Relaxed structures: MgV2O4

In MgV2O4, one Mg atom in 4 was replaced by Mn or Au. All runs used one cell of 28 atoms, in which the atoms and the lattice relaxed.

Mn substituting for Mg in MgV2O4 (I41/amd), 1 in 4, spin-polarized, not the ground state, relaxed in r2SCAN:
{"group": "P-4m2", "cell": {"a": 5.972, "c": 8.365}, "sites": [["Mg", "1b", 0.5, 0.5, 0], ["Mg", "2g", 0, 0.5, 0.7482], ["Mn", "1d", 0, 0, 0.5], ["O", "4j", 0, 0.2282, 0.8812], ["O", "4j", 0, 0.2759, 0.3605], ["O", "4k", 0.2294, 0.5, 0.1308], ["O", "4k", 0.2693, 0.5, 0.615], ["V", "4j", 0, 0.2515, 0.1191], ["V", "4k", 0.2545, 0.5, 0.3719]]}

Mn substituting for Mg in MgV2O4 (I41/amd), 1 in 4, spin-polarized, not the ground state, relaxed in PBEsol:
{"group": "P-4m2", "cell": {"a": 5.906, "c": 8.361}, "sites": [["Mg", "1b", 0.5, 0.5, 0], ["Mg", "2g", 0, 0.5, 0.7492], ["Mn", "1d", 0, 0, 0.5], ["O", "4j", 0, 0.2306, 0.8835], ["O", "4j", 0, 0.2738, 0.3629], ["O", "4k", 0.2305, 0.5, 0.1346], ["O", "4k", 0.2677, 0.5, 0.6149], ["V", "4j", 0, 0.2501, 0.1225], ["V", "4k", 0.2545, 0.5, 0.3745]]}

Mn substituting for Mg in MgV2O4 (I41/amd), 1 in 4, spin-polarized, not the ground state, relaxed in r2SCAN+rVV10:
{"group": "P-4m2", "cell": {"a": 5.964, "c": 8.325}, "sites": [["Mg", "1b", 0.5, 0.5, 0], ["Mg", "2g", 0, 0.5, 0.748], ["Mn", "1d", 0, 0, 0.5], ["O", "4j", 0, 0.228, 0.8802], ["O", "4j", 0, 0.2761, 0.361], ["O", "4k", 0.2289, 0.5, 0.13], ["O", "4k", 0.2694, 0.5, 0.6154], ["V", "4j", 0, 0.2511, 0.1189], ["V", "4k", 0.2543, 0.5, 0.3717]]}

Mn substituting for Mg in MgV2O4 (I41/amd), 1 in 4, spin-polarized, not the ground state, relaxed in HSE06:
{"group": "P-4m2", "cell": {"a": 6.007, "c": 8.389}, "sites": [["Mg", "1b", 0.5, 0.5, 0], ["Mg", "2g", 0, 0.5, 0.7512], ["Mn", "1d", 0, 0, 0.5], ["O", "4j", 0, 0.2289, 0.8861], ["O", "4j", 0, 0.2771, 0.3609], ["O", "4k", 0.2284, 0.5, 0.1325], ["O", "4k", 0.273, 0.5, 0.6158], ["V", "4j", 0, 0.2515, 0.1233], ["V", "4k", 0.2518, 0.5, 0.3714]]}

Au substituting for Mg in MgV2O4 (I41/amd), 1 in 4, spin-polarized, not the ground state, relaxed in r2SCAN:
{"group": "P-4m2", "cell": {"a": 5.962, "c": 8.534}, "sites": [["Au", "1d", 0, 0, 0.5], ["Mg", "1b", 0.5, 0.5, 0], ["Mg", "2g", 0, 0.5, 0.7432], ["O", "4j", 0, 0.2302, 0.8819], ["O", "4j", 0, 0.2906, 0.3415], ["O", "4k", 0.2306, 0.5, 0.1289], ["O", "4k", 0.2696, 0.5, 0.6118], ["V", "4j", 0, 0.2519, 0.1142], ["V", "4k", 0.2536, 0.5, 0.3703]]}

Au substituting for Mg in MgV2O4 (I41/amd), 1 in 4, spin-polarized, not the ground state, relaxed in PBEsol:
{"group": "P-4m2", "cell": {"a": 5.919, "c": 8.496}, "sites": [["Au", "1d", 0, 0, 0.5], ["Mg", "1b", 0.5, 0.5, 0], ["Mg", "2g", 0, 0.5, 0.7426], ["O", "4j", 0, 0.2321, 0.8817], ["O", "4j", 0, 0.2916, 0.3431], ["O", "4k", 0.2311, 0.5, 0.1316], ["O", "4k", 0.2669, 0.5, 0.6106], ["V", "4j", 0, 0.2501, 0.1154], ["V", "4k", 0.2569, 0.5, 0.3708]]}

Au substituting for Mg in MgV2O4 (I41/amd), 1 in 4, spin-polarized, not the ground state, relaxed in r2SCAN+rVV10:
{"group": "P-4m2", "cell": {"a": 5.941, "c": 8.529}, "sites": [["Au", "1d", 0, 0, 0.5], ["Mg", "1b", 0.5, 0.5, 0], ["Mg", "2g", 0, 0.5, 0.743], ["O", "4j", 0, 0.2307, 0.8818], ["O", "4j", 0, 0.2895, 0.3411], ["O", "4k", 0.231, 0.5, 0.1289], ["O", "4k", 0.2695, 0.5, 0.6117], ["V", "4j", 0, 0.2521, 0.1139], ["V", "4k", 0.2531, 0.5, 0.3703]]}

Au substituting for Mg in MgV2O4 (I41/amd), 1 in 4, spin-polarized, not the ground state, relaxed in HSE06:
{"group": "P-4m2", "cell": {"a": 5.978, "c": 8.581}, "sites": [["Au", "1d", 0, 0, 0.5], ["Mg", "1b", 0.5, 0.5, 0], ["Mg", "2g", 0, 0.5, 0.7425], ["O", "4j", 0, 0.2291, 0.8852], ["O", "4j", 0, 0.2888, 0.338], ["O", "4k", 0.2263, 0.5, 0.1238], ["O", "4k", 0.2749, 0.5, 0.613], ["V", "4j", 0, 0.2534, 0.1152], ["V", "4k", 0.2515, 0.5, 0.367]]}
